Relaxed structures: TaSi2

In TaSi2, one Si atom in 18 was replaced by Ga, In or Sb. All runs used one cell of 27 atoms, in which the atoms and the lattice relaxed.

TaSi2 (P3212), relaxed in r2SCAN (VASP):
{"group": "P3_212", "cell": {"a": 4.781, "c": 6.559}, "sites": [["Si", "3a", 0.0166, 0.5083, 0], ["Si", "3a", 0.1751, 0.3502, "1/3"], ["Ta", "3a", 0.3331, 0.1666, 0]]}

TaSi2 (P3212), relaxed in PBEsol (VASP):
{"group": "P3_212", "cell": {"a": 4.763, "c": 6.561}, "sites": [["Si", "3a", 0.0147, 0.5073, 0], ["Si", "3a", 0.1741, 0.3482, "1/3"], ["Ta", "3a", 0.3332, 0.1666, 0]]}

Ga substituting for Si in TaSi2 (P3212), 1 in 18, relaxed in r2SCAN (VASP):
27
Lattice="4.7941 0 6.5806 -2.3909 4.1503 6.5761 -2.3909 -4.1503 6.5761" pbc="T T T"
Si -1.15 -0.67 4.39
Si 1.135 0.644 4.391
Ta -1.192 2.069 4.384
Ga -2.391 -2.791 6.576
Si -0.016 -1.324 6.587
Ta -2.391 0.047 6.576
Ta 2.375 -0.02 6.583
Si 0.006 1.317 6.58
Si -2.391 2.831 6.576
Ta -1.166 -2.071 8.817
Si 1.14 -0.647 8.765
Si 3.656 0.645 8.777
Si -1.129 0.658 8.773
Ta 1.206 2.077 8.769
Si -1.255 3.502 8.762
Ta 1.179 -2.071 10.915
Si -1.128 -0.647 10.968
Si -3.644 0.645 10.955
Si 1.142 0.658 10.96
Ta -1.194 2.077 10.963
Si 1.268 3.502 10.971
Si 0.028 -1.324 13.146
Ta -2.362 -0.02 13.15
Si 0.006 1.317 13.152
Si 1.162 -0.67 15.342
Si -1.123 0.644 15.342
Ta 1.205 2.069 15.349

Ga substituting for Si in TaSi2 (P3212), 1 in 18, relaxed in PBEsol (VASP):
27
Lattice="4.7736 0 6.581 -2.381 4.1333 6.5768 -2.381 -4.1333 6.5768" pbc="T T T"
Si -1.153 -0.671 4.391
Si 1.138 0.647 4.391
Ta -1.188 2.061 4.385
Ga -2.381 -2.775 6.577
Si -0.015 -1.326 6.586
Ta -2.381 0.047 6.577
Ta 2.365 -0.018 6.582
Si 0.006 1.321 6.581
Si -2.381 2.814 6.577
Ta -1.163 -2.064 8.815
Si 1.144 -0.65 8.766
Si 3.633 0.647 8.778
Si -1.132 0.659 8.774
Ta 1.201 2.069 8.771
Si -1.242 3.483 8.764
Ta 1.174 -2.064 10.92
Si -1.132 -0.65 10.969
Si -3.622 0.647 10.957
Si 1.144 0.659 10.961
Ta -1.19 2.069 10.964
Si 1.253 3.483 10.971
Si 0.027 -1.326 13.148
Ta -2.354 -0.018 13.152
Si 0.006 1.321 13.153
Si 1.164 -0.671 15.344
Si -1.126 0.647 15.343
Ta 1.2 2.061 15.35

In substituting for Si in TaSi2 (P3212), 1 in 18, relaxed in r2SCAN (VASP):
27
Lattice="4.8226 0 6.6209 -2.3983 4.1789 6.6114 -2.3983 -4.1789 6.6114" pbc="T T T"
Si -1.158 -0.685 4.429
Si 1.138 0.635 4.424
Ta -1.192 2.082 4.407
In -2.398 -2.792 6.611
Si 0.008 -1.314 6.643
Ta 2.367 -0.042 6.625
Ta -2.398 0.094 6.611
Si 0.017 1.334 6.618
Si -2.398 2.802 6.611
Si 1.15 -0.627 8.814
Si -1.124 0.669 8.821
Ta 1.221 2.096 8.819
Si -1.254 3.529 8.812
Ta -1.128 -2.075 8.927
Si 3.64 0.615 8.885
Ta 1.154 -2.075 10.917
Si -1.124 -0.627 11.03
Si -3.613 0.615 10.958
Si 1.15 0.669 11.022
Ta -1.195 2.096 11.025
Si 1.281 3.529 11.032
Si 0.018 -1.314 13.201
Ta -2.341 -0.042 13.219
Si 0.009 1.334 13.226
Si 1.184 -0.685 15.414
Si -1.111 0.635 15.42
Ta 1.218 2.082 15.437

In substituting for Si in TaSi2 (P3212), 1 in 18, relaxed in PBEsol (VASP):
27
Lattice="4.8015 0 6.6194 -2.3873 4.1603 6.6095 -2.3873 -4.1603 6.6095" pbc="T T T"
Si -1.16 -0.687 4.428
Si 1.14 0.639 4.424
Ta -1.187 2.074 4.407
In -2.387 -2.777 6.61
Si 0.01 -1.317 6.64
Ta 2.359 -0.04 6.622
Ta -2.387 0.092 6.61
Si 0.017 1.335 6.617
Si -2.387 2.789 6.61
Si 1.154 -0.632 8.811
Si -1.127 0.67 8.819
Ta 1.216 2.087 8.817
Si -1.24 3.508 8.811
Ta -1.126 -2.067 8.918
Si 3.619 0.62 8.88
Ta 1.153 -2.067 10.92
Si -1.127 -0.632 11.027
Si -3.593 0.62 10.958
Si 1.154 0.67 11.019
Ta -1.189 2.087 11.021
Si 1.267 3.508 11.028
Si 0.017 -1.317 13.199
Ta -2.332 -0.04 13.217
Si 0.01 1.335 13.222
Si 1.186 -0.687 15.41
Si -1.113 0.639 15.415
Ta 1.214 2.074 15.432

Sb substituting for Si in TaSi2 (P3212), 1 in 18, relaxed in r2SCAN (VASP):
27
Lattice="4.8226 0 6.6127 -2.4009 4.1799 6.6052 -2.4009 -4.1799 6.6052" pbc="T T T"
Si -1.132 -0.664 4.429
Si 1.147 0.645 4.414
Ta -1.187 2.102 4.4
Sb -2.401 -2.825 6.605
Si 0.054 -1.288 6.638
Ta -2.401 0.043 6.605
Ta 2.391 -0.02 6.614
Si 0.014 1.335 6.606
Si -2.401 2.753 6.605
Si 1.15 -0.631 8.815
Si -1.126 0.67 8.807
Ta 1.22 2.092 8.806
Si -1.246 3.511 8.817
Ta -1.15 -2.076 8.885
Si 3.604 0.61 8.915
Ta 1.171 -2.076 10.938
Si -3.583 0.61 10.909
Si -1.129 -0.631 11.008
Si 1.147 0.67 11.016
Ta -1.199 2.092 11.017
Si 1.266 3.511 11.006
Si -0.033 -1.288 13.185
Ta -2.37 -0.02 13.209
Si 0.006 1.335 13.218
Si 1.153 -0.664 15.394
Si -1.126 0.645 15.409
Ta 1.208 2.102 15.423

Sb substituting for Si in TaSi2 (P3212), 1 in 18, relaxed in PBEsol (VASP):
27
Lattice="4.8041 0 6.6097 -2.3912 4.1634 6.6017 -2.3912 -4.1634 6.6017" pbc="T T T"
Si -1.134 -0.669 4.427
Si 1.149 0.648 4.413
Ta -1.182 2.094 4.399
Sb -2.391 -2.811 6.602
Si 0.054 -1.291 6.635
Ta -2.391 0.042 6.602
Ta 2.382 -0.02 6.612
Si 0.015 1.336 6.603
Si -2.391 2.74 6.602
Si 1.151 -0.634 8.81
Si -1.13 0.672 8.803
Ta 1.215 2.084 8.803
Si -1.234 3.495 8.812
Ta -1.148 -2.068 8.878
Si 3.587 0.613 8.909
Ta 1.169 -2.068 10.935
Si -3.565 0.613 10.905
Si -1.129 -0.634 11.003
Si 1.151 0.672 11.01
Ta -1.193 2.084 11.011
Si 1.256 3.495 11.001
Si -0.033 -1.291 13.179
Ta -2.361 -0.02 13.202
Si 0.007 1.336 13.21
Si 1.156 -0.669 15.386
Si -1.127 0.648 15.401
Ta 1.204 2.094 15.414
